Relaxed structures: NdCuGa3

Films of NdCuGa3 with (100) faces were cut to different thicknesses. Each has the bulk's composition, and bare surfaces. The in-plane lattice was held at the bulk's, and all atoms relaxed.

The (100) surface of NdCuGa3 (I4mm), 4.2 Å film, spin-polarized, relaxed in PBEsol (VASP):
10
Lattice="10.3568 0 0 0 4.1753 0 0 0 15.0876" pbc="T T F"
Ga 2.605 0 6.435
Ga 7.602 0 6.358
Cu 1.283 2.088 6.547
Ga 9.153 2.088 6.453
Nd 5.183 2.088 6.723
Nd 0.005 0 8.365
Cu 6.462 0 8.541
Ga 3.975 0 8.635
Ga 2.424 2.088 8.73
Ga 7.784 2.088 8.653
